Relaxed structures: CoFe

In CoFe, every Fe atom was replaced by Al, Ti or Pt. Each began in the structure of CoFe, and the atoms and the lattice relaxed within its symmetry.

CoAl (Pm-3m), held on the lattice of CoFe, spin-polarized, relaxed in PBE (VASP):
{"group": "Pm-3m", "cell": {"a": 2.841}, "sites": [["Al", "1a", 0, 0, 0], ["Co", "1b", 0.5, 0.5, 0.5]]}
